Relaxed structures from a DFT study of Sr on Sn's site in SnO2 (P42/mnm)

They can include metastable forms and reference structures, such as a clean host or a free molecule. Learned potentials proposed many of the starting structures, and made any amorphous part.

A periodic cell (O48Sn23Sr), relaxed in HSE06:
72
Lattice="9.5187 0 0 0 9.5187 0 0 0 9.6027" pbc="T T T"
O 3.166 3.15 0.011
O 1.44 6.263 0.014
Sn 4.808 9.517 0.011
O 1.662 0.598 0.756
O 4.023 0.996 1.636
Sn 7.103 2.451 1.638
O 0.936 3.75 1.585
O 5.597 3.812 1.57
O 3.786 5.615 1.596
O 8.585 5.597 1.595
Sn 7.083 7.023 1.579
Sn 2.465 7.158 1.562
O 5.71 8.565 1.601
O 1.231 8.983 1.59
Sn 2.414 2.291 1.719
O 8.541 1.139 1.896
O 1.422 6.304 3.113
O 8.119 8.031 3.123
O 6.175 1.522 3.243
O 3.309 3.305 3.221
O 7.967 3.436 3.246
Sn 0.014 4.751 3.185
Sn 4.756 4.759 3.203
O 6.213 6.204 3.214
O 3.361 8.048 3.18
Sn 4.829 9.51 3.214
Sn 9.451 0.097 3.251
O 1.468 1.474 3.314
O 0.913 8.618 4.748
O 3.844 0.886 4.799
O 8.56 0.947 4.833
Sn 2.418 2.38 4.806
Sn 7.116 2.413 4.812
O 0.936 3.844 4.787
O 5.63 3.864 4.798
O 3.8 5.697 4.76
O 8.662 5.736 4.773
Sn 2.364 7.163 4.764
Sn 7.209 7.161 4.777
O 5.75 8.603 4.798
O 3.337 3.353 6.339
O 7.933 3.484 6.344
O 1.538 1.468 6.396
O 6.11 1.534 6.381
Sn 0.005 4.761 6.374
Sn 4.746 4.827 6.371
O 1.473 6.196 6.36
O 6.209 6.216 6.365
O 3.359 8.022 6.359
O 8.06 8.027 6.417
Sn 0.013 9.512 6.377
Sn 4.778 9.504 6.395
O 8.578 1.205 7.606
Sn 2.489 2.442 7.869
Sn 7.104 2.46 7.944
O 0.977 8.62 7.856
O 3.813 0.913 8.03
O 0.939 3.759 8.009
O 5.566 3.808 7.998
O 3.734 5.635 7.986
O 8.615 5.614 7.983
Sn 7.098 7.042 7.989
Sn 2.332 7.196 7.963
O 5.703 8.605 7.994
Sr 9.057 0.162 9.517
O 6.336 1.398 9.581
O 8.063 3.293 9.59
Sn 0.017 4.748 9.6
Sn 4.659 4.727 9.582
O 6.096 6.118 9.575
O 7.986 7.741 9.597
O 3.384 8.017 9.573

A periodic cell (O48Sn23Sr, charge -2), relaxed in HSE06:
72
Lattice="9.5187 0 0 0 9.5187 0 0 0 9.6027" pbc="T T T"
O 3.86 0.929 1.606
Sn 2.416 2.414 1.6
Sn 7.131 2.388 1.626
O 5.683 3.839 1.611
O 0.933 3.859 1.606
O 3.836 5.68 1.612
O 8.587 5.655 1.606
Sn 2.387 7.131 1.626
Sn 7.105 7.103 1.6
O 5.663 8.588 1.606
O 8.505 1.008 1.849
O 1.012 8.511 1.843
O 1.481 1.481 3.197
O 6.133 1.516 3.231
O 3.313 3.309 3.212
O 8.005 3.382 3.231
Sn 0.001 4.758 3.205
Sn 4.76 4.759 3.207
O 1.513 6.137 3.231
O 6.207 6.208 3.212
O 3.385 8.003 3.231
O 8.04 8.034 3.198
Sn 0.001 9.517 3.216
Sn 4.761 9.518 3.205
O 3.805 0.892 4.798
O 8.59 0.926 4.799
Sn 2.371 2.369 4.798
Sn 7.139 2.38 4.798
O 0.897 3.805 4.799
O 5.675 3.847 4.799
O 3.845 5.672 4.798
O 8.624 5.711 4.798
Sn 2.382 7.137 4.799
Sn 7.15 7.147 4.798
O 0.931 8.591 4.798
O 5.716 8.624 4.799
O 1.481 1.481 6.4
O 6.133 1.516 6.366
O 3.313 3.309 6.385
O 8.006 3.382 6.366
Sn 0.001 4.758 6.392
Sn 4.76 4.759 6.39
O 1.514 6.136 6.366
O 6.207 6.208 6.385
O 3.385 8.003 6.367
O 8.04 8.034 6.399
Sn 0.001 9.517 6.381
Sn 4.761 9.517 6.392
O 8.505 1.008 7.748
O 1.011 8.51 7.754
O 3.86 0.929 7.991
Sn 2.416 2.414 7.997
Sn 7.131 2.388 7.971
O 5.683 3.839 7.986
O 0.934 3.859 7.991
O 3.836 5.68 7.985
O 8.587 5.655 7.991
Sn 2.387 7.131 7.971
Sn 7.106 7.103 7.997
O 5.663 8.588 7.991
Sr 9.514 0.005 9.6
O 6.225 1.456 9.6
O 1.611 1.609 9.6
O 8.066 3.291 9.6
O 3.365 3.36 9.6
Sn 0.001 4.758 9.6
Sn 4.759 4.76 9.6
O 1.456 6.224 9.6
O 6.154 6.159 9.6
O 7.917 7.902 9.6
O 3.297 8.06 9.6
Sn 4.76 9.518 9.6

A periodic cell (O48Sn23Sr, charge -1, net moment 1 μB), relaxed in HSE06:
72
Lattice="9.5187 0 0 0 9.5187 0 0 0 9.6027" pbc="T T T"
O 6.233 1.454 -0.001
O 1.639 1.57 0.006
O 8.066 3.283 -0.001
O 1.449 6.241 0.015
O 7.952 7.878 0.006
O 3.28 8.068 0.014
O 3.866 0.93 1.603
Sn 2.431 2.424 1.588
Sn 7.123 2.396 1.629
O 5.689 3.833 1.609
O 0.941 3.857 1.603
O 3.889 5.628 1.608
O 8.587 5.651 1.603
Sn 2.493 7.025 1.596
Sn 7.096 7.088 1.588
O 5.663 8.579 1.603
O 8.501 1.012 1.865
O 1.024 8.501 1.9
Sn 4.768 0.006 3.197
O 1.485 1.434 3.176
O 6.139 1.52 3.236
O 3.312 3.298 3.211
O 8.002 3.377 3.236
Sn 4.781 4.738 3.216
Sn 9.513 4.751 3.197
O 1.485 6.185 3.185
O 6.219 6.208 3.211
O 3.334 8.034 3.185
O 8.087 8.031 3.176
Sn 9.425 0.093 3.312
O 3.804 0.879 4.791
Sn 2.378 2.36 4.798
Sn 7.109 2.41 4.813
O 0.907 3.803 4.781
O 5.661 3.86 4.812
O 3.831 5.687 4.77
O 8.637 5.713 4.791
Sn 7.159 7.14 4.798
Sn 2.368 7.151 4.786
O 0.908 8.612 4.791
O 5.717 8.613 4.781
O 8.554 0.963 4.868
O 1.48 1.476 6.395
O 6.12 1.521 6.368
O 3.306 3.315 6.381
O 8 3.397 6.369
Sn 0.01 4.749 6.389
Sn 4.732 4.787 6.387
O 1.507 6.148 6.354
O 6.202 6.215 6.382
O 3.372 8.01 6.354
O 8.045 8.036 6.395
Sn 0.004 9.514 6.411
Sn 4.769 9.509 6.389
O 8.492 1.022 7.741
O 1.004 8.517 7.79
O 3.863 0.919 7.987
Sn 2.42 2.402 7.995
Sn 7.12 2.398 7.965
O 5.677 3.843 7.965
O 0.942 3.856 7.996
O 3.826 5.691 7.995
O 8.598 5.654 7.987
Sn 2.38 7.139 7.962
Sn 7.118 7.099 7.995
O 5.665 8.579 7.996
Sn 4.766 0.005 9.596
Sr 9.446 0.073 9.578
O 3.366 3.359 9.589
Sn 4.786 4.733 9.577
Sn 9.514 4.752 9.596
O 6.158 6.155 9.589

A periodic cell (O48Sn23Sr, charge +2, net moment 2 μB), relaxed in HSE06:
72
Lattice="9.5187 0 0 0 9.5187 0 0 0 9.6027" pbc="T T T"
O 3.193 3.182 0.007
O 1.414 6.246 0
O 8.006 7.843 -0.001
Sn 4.787 9.471 0.003
O 1.734 0.337 0.833
O 3.891 0.967 1.593
O 0.918 3.754 1.58
O 5.616 3.802 1.562
O 3.801 5.556 1.624
O 8.571 5.591 1.595
Sn 2.469 7.028 1.563
Sn 7.113 7.069 1.586
O 5.691 8.582 1.61
O 1.211 8.91 1.564
Sn 2.467 2.442 1.74
Sn 7.106 2.44 1.653
O 8.55 1.095 1.842
O 1.405 6.263 3.132
O 3.305 8.048 3.135
O 8.14 8.032 3.146
O 1.476 1.49 3.239
O 6.138 1.505 3.222
Sn 9.495 4.746 3.206
Sn 4.84 4.754 3.225
O 6.243 6.224 3.211
Sn 4.781 9.494 3.205
Sn 9.425 0.117 3.257
O 3.369 3.325 3.268
O 7.975 3.38 3.266
O 3.835 5.722 4.739
Sn 2.376 7.151 4.748
O 0.946 8.631 4.702
O 3.824 0.875 4.791
O 8.556 0.934 4.843
Sn 2.409 2.372 4.796
Sn 7.077 2.36 4.813
O 0.938 3.838 4.789
O 8.614 5.686 4.822
Sn 7.204 7.175 4.797
O 5.731 8.606 4.792
O 5.71 3.895 4.852
O 3.352 3.374 6.308
Sn 0.088 9.483 6.325
O 1.545 1.471 6.394
O 6.085 1.529 6.407
O 8.064 3.288 6.413
Sn 0.056 4.764 6.391
Sn 4.721 4.889 6.367
O 1.466 6.229 6.361
O 6.221 6.243 6.387
O 3.326 8.028 6.361
O 8.083 8.08 6.433
Sn 4.753 9.485 6.391
O 8.611 1.414 7.466
Sn 2.53 2.481 7.852
O 0.968 8.682 7.902
O 3.799 0.909 8.043
Sn 6.949 2.485 8.002
O 0.958 3.767 8.02
O 5.533 3.86 7.992
O 8.591 5.591 7.972
O 3.721 5.651 7.996
Sn 7.122 7.069 8.001
Sn 2.32 7.204 7.974
O 5.699 8.605 7.987
Sr 9.002 0.302 9.407
O 6.323 1.364 9.591
O 8.056 3.247 9.583
Sn 9.507 4.74 9.596
Sn 4.682 4.776 9.591
O 6.133 6.151 9.589
O 3.372 7.968 9.593

A periodic cell (O48Sn23Sr, charge +4, net moment 2 μB), relaxed in HSE06:
72
Lattice="9.5187 0 0 0 9.5187 0 0 0 9.6027" pbc="T T T"
Sn 4.761 0.104 0.036
O 8.143 3.245 0.042
O 3.317 3.318 0.036
Sn 4.842 4.653 0.014
Sn 9.513 4.812 0.018
O 6.155 6.211 0.014
O 3.188 8.201 0.049
O 6.31 1.443 0.064
O 1.518 1.575 0.061
O 9.286 0.343 1.382
O 3.835 1.005 1.631
Sn 7.072 2.534 1.607
O 0.965 3.967 1.62
O 3.859 5.651 1.572
O 8.567 5.737 1.601
Sn 2.462 7.029 1.632
O 5.646 8.611 1.586
Sn 2.385 2.478 1.697
O 5.654 3.884 1.679
Sn 7.034 7.114 1.657
O 0.864 8.91 1.739
O 6.313 1.432 3.141
O 3.268 8.126 3.136
Sn 4.764 0.057 3.202
O 8.128 3.259 3.178
Sn 9.513 4.812 3.231
O 6.138 6.24 3.234
O 1.414 6.337 3.216
O 8.015 8.112 3.206
O 1.35 1.568 3.261
O 3.27 3.347 3.28
Sn 4.676 4.813 3.251
Sn 9.468 0.042 3.386
O 3.793 0.938 4.8
O 8.498 0.988 4.804
Sn 7.076 2.423 4.787
O 5.663 3.845 4.753
O 8.524 5.699 4.801
Sn 7.075 7.176 4.795
Sn 2.44 7.257 4.768
O 5.625 8.629 4.797
Sn 2.313 2.388 4.854
O 0.936 3.961 4.878
O 3.76 5.692 4.867
O 0.928 8.667 4.859
Sn 9.35 0.062 6.322
Sn 4.747 0.07 6.407
O 6.197 1.48 6.404
O 3.31 3.295 6.399
O 8.027 3.275 6.399
Sn 4.821 4.659 6.387
Sn 9.365 4.758 6.418
O 6.153 6.19 6.371
O 1.278 6.454 6.412
O 3.379 8.03 6.419
O 7.947 8.079 6.406
O 1.423 1.425 6.494
O 0.93 7.601 7.245
O 8.607 0.829 7.961
O 3.765 0.939 8.045
Sn 7.217 2.296 8.016
Sn 2.386 2.508 8.002
O 5.747 3.772 8.017
O 0.933 3.966 7.993
O 3.894 5.516 8.008
O 8.514 5.701 8.042
Sn 6.986 7.095 7.959
O 5.589 8.595 8.048
Sn 2.764 7.054 8.063
Sr 0.649 8.984 9.106
O 1.451 6.37 9.598
O 8.042 7.945 9.587

A periodic cell (O48Sn23Sr, charge -1, net moment 1 μB), relaxed in HSE06:
72
Lattice="9.5187 0 0 0 9.5187 0 0 0 9.6027" pbc="T T T"
O 3.859 0.931 1.603
Sn 2.425 2.422 1.597
Sn 7.115 2.403 1.626
O 5.678 3.844 1.611
O 0.936 3.859 1.604
O 3.84 5.676 1.612
O 8.585 5.657 1.603
Sn 2.402 7.116 1.626
Sn 7.097 7.094 1.597
O 5.663 8.586 1.603
O 1.012 8.51 1.846
O 8.506 1.008 1.853
Sn 4.761 -0.001 3.202
O 1.475 1.476 3.19
O 6.141 1.511 3.225
O 3.312 3.308 3.213
O 8.01 3.374 3.225
Sn 0.001 4.758 3.203
Sn 4.76 4.758 3.211
O 1.507 6.146 3.226
O 6.209 6.209 3.213
O 3.376 8.009 3.226
O 8.045 8.041 3.19
Sn 0.003 9.516 3.233
O 3.804 0.891 4.798
O 8.589 0.928 4.797
Sn 2.373 2.37 4.799
Sn 7.135 2.383 4.798
O 0.896 3.804 4.798
O 5.677 3.845 4.798
O 3.843 5.674 4.798
O 8.625 5.713 4.798
Sn 2.385 7.134 4.8
Sn 7.148 7.145 4.799
O 0.932 8.589 4.8
O 5.717 8.624 4.798
Sn 9.517 0.001 6.365
O 1.477 1.474 6.407
O 6.142 1.51 6.37
O 3.312 3.308 6.384
O 8.012 3.373 6.37
Sn 0.002 4.758 6.394
Sn 4.76 4.758 6.385
O 1.508 6.144 6.373
O 6.209 6.209 6.384
O 3.377 8.008 6.373
O 8.047 8.039 6.407
Sn 4.761 9.517 6.394
O 8.504 1.009 7.745
O 1.01 8.511 7.751
O 3.861 0.931 7.994
Sn 2.425 2.421 8
Sn 7.117 2.402 7.97
O 5.679 3.843 7.986
O 0.936 3.858 7.994
O 3.841 5.675 7.985
O 8.585 5.655 7.993
Sn 2.403 7.116 7.971
Sn 7.098 7.094 8
O 5.664 8.586 7.994
Sr 9.512 0.007 9.6
O 6.237 1.452 9.6
O 1.605 1.602 9.6
O 8.07 3.279 9.6
O 3.365 3.36 9.599
Sn 0.001 4.758 9.6
Sn 4.759 4.76 9.6
O 1.452 6.235 9.6
O 6.154 6.158 9.599
O 7.922 7.909 9.6
O 3.285 8.064 9.6
Sn 4.761 9.518 9.6

A periodic cell (O48Sn23Sr, charge +1, net moment 1 μB), relaxed in HSE06:
72
Lattice="9.5187 0 0 0 9.5187 0 0 0 9.6027" pbc="T T T"
O 3.167 3.167 0.006
O 1.426 6.254 0.006
O 1.782 0.369 0.869
O 3.929 0.998 1.604
Sn 7.106 2.439 1.632
O 0.921 3.765 1.575
O 5.598 3.792 1.568
O 3.804 5.551 1.594
O 8.58 5.619 1.588
Sn 2.497 7.042 1.557
Sn 7.083 7.049 1.581
O 5.68 8.581 1.605
O 1.293 8.946 1.628
Sn 2.444 2.424 1.743
O 8.582 1.135 1.873
O 1.416 6.28 3.117
O 3.317 8.054 3.146
O 8.116 8.053 3.126
O 6.162 1.51 3.226
O 7.957 3.426 3.237
Sn 4.8 4.763 3.213
Sn 9.501 4.759 3.192
O 6.22 6.222 3.207
Sn 4.794 9.513 3.21
Sn 9.411 0.129 3.3
O 1.469 1.488 3.258
O 3.328 3.337 3.26
O 3.815 5.72 4.746
O 0.912 8.638 4.745
O 3.812 0.885 4.787
Sn 2.39 2.38 4.802
Sn 7.093 2.424 4.814
O 0.917 3.84 4.781
O 5.643 3.877 4.809
O 8.645 5.746 4.774
Sn 2.355 7.161 4.761
Sn 7.193 7.175 4.782
O 5.724 8.605 4.786
O 8.549 0.978 4.864
O 3.333 3.367 6.315
O 7.924 3.487 6.349
O 1.525 1.472 6.395
O 6.086 1.535 6.375
Sn 4.738 4.849 6.367
Sn 9.508 4.766 6.372
O 1.464 6.198 6.357
O 6.205 6.229 6.364
O 3.344 8.024 6.353
O 8.063 8.045 6.415
Sn 0.019 9.511 6.391
Sn 4.757 9.505 6.385
O 8.565 1.201 7.606
Sn 2.493 2.472 7.852
Sn 7.087 2.456 7.934
O 0.996 8.641 7.89
O 3.783 0.91 8.037
O 0.927 3.767 8.01
O 5.554 3.799 7.983
O 3.732 5.625 7.994
O 8.609 5.641 7.983
Sn 7.095 7.061 7.979
Sn 2.34 7.183 7.96
O 5.685 8.602 7.979
Sr 9.08 0.189 9.496
O 6.321 1.395 9.584
O 8.057 3.281 9.585
Sn 4.7 4.716 9.57
Sn 9.506 4.755 9.589
O 6.116 6.129 9.577
O 7.955 7.816 9.596
O 3.387 7.984 9.586
Sn 4.805 9.502 9.595

A periodic cell (O48Sn23Sr, charge +3, net moment 1 μB), relaxed in HSE06:
72
Lattice="9.5187 0 0 0 9.5187 0 0 0 9.6027" pbc="T T T"
Sn 4.778 0.096 0.033
O 1.507 1.578 0.026
O 3.357 3.347 0.024
O 8.131 3.257 0.043
Sn 4.853 4.659 0.005
Sn 0.001 4.812 0.014
O 6.131 6.189 0.012
O 1.459 6.378 0.015
O 6.304 1.461 0.064
O 3.166 8.225 0.08
O 9.21 0.276 1.417
O 3.857 1.001 1.633
Sn 2.372 2.438 1.609
Sn 7.069 2.539 1.603
O 0.985 3.971 1.619
O 3.874 5.645 1.584
O 8.572 5.69 1.626
Sn 2.491 7.002 1.638
Sn 7.102 7.15 1.584
O 5.623 8.595 1.603
O 5.657 3.88 1.685
O 0.683 8.914 1.718
O 6.32 1.43 3.143
O 3.223 8.155 3.138
Sn 4.77 0.05 3.195
O 1.342 1.516 3.239
O 8.139 3.234 3.179
O 3.26 3.325 3.239
Sn -0.001 4.799 3.22
Sn 4.692 4.808 3.24
O 6.171 6.255 3.202
O 1.4 6.36 3.215
O 8.047 8.131 3.227
Sn 9.465 0.045 3.482
O 3.802 0.93 4.794
O 8.485 1.019 4.839
Sn 2.34 2.393 4.838
Sn 7.061 2.438 4.787
O 5.657 3.864 4.758
O 8.538 5.687 4.798
Sn 7.076 7.152 4.803
Sn 2.436 7.252 4.777
O 5.631 8.619 4.793
O 0.946 3.947 4.862
O 3.766 5.7 4.85
O 0.939 8.666 4.905
Sn 9.341 0.094 6.345
Sn 4.762 0.06 6.41
O 6.196 1.486 6.392
O 3.306 3.289 6.413
O 8.02 3.286 6.383
Sn 4.811 4.686 6.397
Sn 9.385 4.745 6.42
O 6.177 6.21 6.411
O 1.275 6.454 6.403
O 3.382 8.025 6.415
O 7.974 8.094 6.399
O 1.428 1.412 6.468
O 0.946 7.57 7.255
O 3.81 0.932 8.023
O 8.591 0.883 7.952
Sn 7.203 2.323 8.011
Sn 2.374 2.453 8.046
O 5.745 3.773 7.998
O 0.957 3.971 7.988
O 3.877 5.534 8.004
O 8.524 5.655 8.022
Sn 7.068 7.14 8.035
O 5.569 8.572 8.04
Sn 2.774 7.086 8.085
Sr 0.57 9.003 9.072
O 8.006 7.97 9.6

A periodic cell (O48Sn23Sr), relaxed in DD-RSH-CAM:
72
Lattice="9.5187 0 0 0 9.5187 0 0 0 9.6027" pbc="T T T"
Sn 4.809 0 0.008
O 3.164 3.142 0.015
O 1.445 6.267 0.013
O 1.651 0.595 0.815
O 4.013 0.988 1.636
Sn 7.103 2.443 1.635
O 0.937 3.754 1.582
O 5.603 3.814 1.575
O 3.801 5.619 1.592
O 8.595 5.609 1.596
Sn 7.077 7.029 1.579
Sn 2.474 7.154 1.564
O 5.695 8.562 1.603
O 1.245 8.993 1.635
Sn 2.419 2.295 1.73
O 8.516 1.103 1.885
O 1.437 6.296 3.117
O 8.107 8.032 3.129
O 6.175 1.524 3.244
O 3.313 3.305 3.227
O 7.983 3.418 3.237
Sn 0.015 4.75 3.185
Sn 4.757 4.758 3.205
O 6.218 6.202 3.207
O 3.361 8.043 3.182
Sn 4.823 9.516 3.215
Sn 9.453 0.099 3.252
O 1.458 1.493 3.321
O 0.909 8.623 4.746
O 3.842 0.894 4.8
O 8.565 0.952 4.832
Sn 2.409 2.386 4.81
Sn 7.114 2.419 4.808
O 0.936 3.858 4.79
O 5.643 3.877 4.797
O 3.813 5.703 4.759
O 8.648 5.726 4.771
Sn 2.367 7.165 4.764
Sn 7.201 7.165 4.774
O 5.735 8.601 4.794
O 3.344 3.36 6.33
O 7.958 3.454 6.348
O 1.529 1.488 6.402
O 6.115 1.534 6.372
Sn 0.004 4.766 6.373
Sn 4.751 4.829 6.367
O 1.48 6.193 6.355
O 6.214 6.215 6.367
O 3.354 8.025 6.356
O 8.05 8.023 6.41
Sn 0.007 9.512 6.371
Sn 4.774 9.509 6.39
O 8.547 1.155 7.62
O 0.982 8.599 7.822
Sn 7.103 2.449 7.941
Sn 2.498 2.462 7.862
O 3.818 0.924 8.024
O 0.946 3.778 8.01
O 5.572 3.81 7.991
O 3.748 5.628 7.988
O 8.615 5.619 7.982
Sn 7.091 7.049 7.986
Sn 2.343 7.184 7.958
O 5.68 8.601 7.988
Sr 9.102 0.126 9.515
O 6.314 1.417 9.581
O 8.063 3.291 9.587
Sn 4.676 4.721 9.582
Sn 0.015 4.75 9.599
O 6.102 6.109 9.574
O 7.948 7.763 9.594
O 3.365 8.033 9.573

A periodic cell (O48Sn23Sr, charge -1, net moment 1 μB), relaxed in DD-RSH-CAM:
72
Lattice="9.5187 0 0 0 9.5187 0 0 0 9.6027" pbc="T T T"
Sn 4.768 0.003 -0.001
Sr 9.447 0.072 0.023
O 3.373 3.357 0.004
Sn 4.792 4.727 0.019
Sn 9.515 4.75 -0.001
O 6.16 6.148 0.004
O 3.863 0.917 1.605
Sn 2.422 2.407 1.601
Sn 7.123 2.396 1.632
O 5.679 3.842 1.631
O 0.941 3.863 1.604
O 3.831 5.686 1.605
O 8.6 5.654 1.605
Sn 2.383 7.136 1.635
Sn 7.112 7.096 1.601
O 5.657 8.579 1.604
O 1.006 8.514 1.814
O 8.496 1.02 1.867
O 1.487 1.478 3.201
O 6.128 1.517 3.227
O 3.307 3.312 3.214
O 8.003 3.389 3.227
Sn 0.006 4.755 3.207
Sn 4.736 4.782 3.209
O 1.504 6.157 3.244
O 6.206 6.212 3.214
O 3.363 8.013 3.244
O 8.042 8.03 3.201
Sn 0.009 9.509 3.19
Sn 4.764 9.513 3.207
O 8.559 0.959 4.731
O 3.811 0.885 4.806
Sn 2.377 2.361 4.8
Sn 7.11 2.408 4.782
O 0.91 3.813 4.812
O 5.662 3.858 4.785
O 3.837 5.681 4.822
O 8.632 5.707 4.806
Sn 2.37 7.148 4.812
Sn 7.157 7.141 4.8
O 0.905 8.615 4.811
O 5.707 8.61 4.812
Sn 9.426 0.092 6.286
Sn 4.766 0.005 6.397
O 1.482 1.444 6.415
O 6.151 1.511 6.359
O 3.312 3.297 6.386
O 8.009 3.366 6.359
Sn 4.784 4.734 6.378
Sn 9.514 4.752 6.397
O 1.491 6.183 6.409
O 6.221 6.207 6.386
O 3.337 8.026 6.409
O 8.075 8.036 6.415
O 8.505 1.011 7.73
O 1.022 8.498 7.707
O 3.862 0.925 7.992
Sn 2.43 2.426 8.005
Sn 7.124 2.394 7.965
O 5.691 3.83 7.983
O 0.941 3.864 7.991
O 3.894 5.624 7.987
O 8.592 5.655 7.992
Sn 2.498 7.021 7.997
Sn 7.093 7.088 8.005
O 5.656 8.579 7.991
O 6.238 1.453 9.597
O 1.63 1.595 9.591
O 8.067 3.279 9.597
O 1.459 6.236 9.58
O 7.927 7.886 9.59
O 3.284 8.059 9.58

A periodic cell (O48Sn23Sr, charge -2), relaxed in DD-RSH-CAM:
72
Lattice="9.5187 0 0 0 9.5187 0 0 0 9.6027" pbc="T T T"
O 3.864 0.929 1.606
Sn 2.42 2.418 1.602
Sn 7.131 2.388 1.628
O 5.681 3.84 1.613
O 0.932 3.864 1.607
O 3.838 5.678 1.614
O 8.588 5.652 1.606
Sn 2.388 7.131 1.628
Sn 7.101 7.099 1.602
O 5.658 8.589 1.606
O 8.505 1.01 1.859
O 1.013 8.509 1.856
O 1.487 1.486 3.199
O 6.141 1.512 3.232
O 3.313 3.309 3.212
O 8.009 3.375 3.232
Sn 0.001 4.758 3.205
Sn 4.76 4.759 3.207
O 1.51 6.144 3.232
O 6.207 6.208 3.212
O 3.377 8.007 3.232
O 8.035 8.03 3.199
Sn 0.001 9.518 3.22
Sn 4.761 9.518 3.205
O 3.813 0.896 4.798
O 8.593 0.924 4.798
Sn 2.373 2.37 4.798
Sn 7.138 2.38 4.798
O 0.9 3.813 4.799
O 5.672 3.849 4.799
O 3.848 5.669 4.798
O 8.621 5.704 4.798
Sn 2.382 7.137 4.799
Sn 7.148 7.146 4.798
O 0.928 8.592 4.798
O 5.708 8.62 4.799
O 1.487 1.486 6.398
O 6.142 1.512 6.365
O 3.313 3.309 6.384
O 8.009 3.374 6.365
Sn 0.001 4.758 6.392
Sn 4.76 4.759 6.39
O 1.51 6.143 6.365
O 6.207 6.208 6.385
O 3.377 8.007 6.366
O 8.034 8.03 6.398
Sn 0.001 9.517 6.377
Sn 4.761 9.518 6.391
O 8.505 1.009 7.737
O 1.012 8.508 7.742
O 3.865 0.929 7.99
Sn 2.42 2.418 7.996
Sn 7.131 2.388 7.969
O 5.681 3.84 7.984
O 0.932 3.864 7.991
O 3.838 5.678 7.983
O 8.588 5.652 7.99
Sn 2.388 7.131 7.97
Sn 7.101 7.099 7.995
O 5.658 8.589 7.991
Sr 9.515 0.004 9.6
O 6.228 1.457 9.6
O 1.623 1.621 9.6
O 8.064 3.288 9.6
O 3.367 3.363 9.6
Sn 0.001 4.758 9.6
Sn 4.759 4.76 9.6
O 1.457 6.227 9.6
O 6.153 6.156 9.6
O 7.903 7.891 9.6
O 3.294 8.06 9.6
Sn 4.76 9.518 9.6

A periodic cell (O48Sn23Sr, charge -1, net moment 1 μB), relaxed in DD-RSH-CAM:
72
Lattice="9.5187 0 0 0 9.5187 0 0 0 9.6027" pbc="T T T"
O 1.642 1.585 0.005
O 1.459 6.234 0.017
O 7.936 7.875 0.005
O 3.286 8.058 0.017
O 3.867 0.927 1.604
Sn 2.43 2.423 1.592
Sn 7.122 2.397 1.631
O 5.689 3.831 1.612
O 0.939 3.861 1.605
O 3.894 5.623 1.61
O 8.59 5.65 1.604
Sn 2.498 7.02 1.598
Sn 7.096 7.089 1.592
O 5.659 8.581 1.605
O 8.499 1.016 1.871
O 1.021 8.501 1.888
Sn 4.764 0.005 3.199
O 1.482 1.443 3.183
O 6.147 1.514 3.238
O 3.312 3.297 3.211
O 8.006 3.369 3.238
Sn 4.785 4.733 3.218
Sn 9.514 4.754 3.199
O 1.491 6.185 3.183
O 6.22 6.208 3.211
O 3.335 8.027 3.183
O 8.077 8.035 3.183
Sn 9.424 0.095 3.308
O 3.811 0.886 4.792
Sn 2.376 2.361 4.797
Sn 7.108 2.41 4.815
O 0.908 3.812 4.784
O 5.66 3.86 4.813
O 3.835 5.683 4.771
O 8.632 5.707 4.792
Sn 7.158 7.142 4.797
Sn 2.366 7.152 4.781
O 0.902 8.618 4.785
O 5.707 8.612 4.784
O 8.557 0.96 4.865
O 1.485 1.48 6.396
O 6.127 1.517 6.368
O 3.306 3.314 6.381
O 8.003 3.39 6.368
Sn 0.007 4.755 6.389
Sn 4.734 4.785 6.388
O 1.505 6.158 6.352
O 6.204 6.214 6.381
O 3.362 8.013 6.352
O 8.04 8.032 6.396
Sn 0.009 9.51 6.406
Sn 4.764 9.511 6.389
O 8.493 1.023 7.726
O 1.004 8.516 7.782
O 3.865 0.919 7.989
Sn 2.423 2.408 7.996
Sn 7.121 2.398 7.962
O 5.677 3.843 7.964
O 0.939 3.861 7.994
O 3.83 5.687 7.993
O 8.598 5.652 7.989
Sn 2.38 7.139 7.963
Sn 7.111 7.096 7.996
O 5.66 8.581 7.994
Sn 4.766 0.005 9.597
Sr 9.441 0.078 9.578
O 6.237 1.455 9.601
O 8.065 3.279 9.601
O 3.37 3.36 9.594
Sn 4.791 4.728 9.577
Sn 9.514 4.753 9.597
O 6.157 6.151 9.594
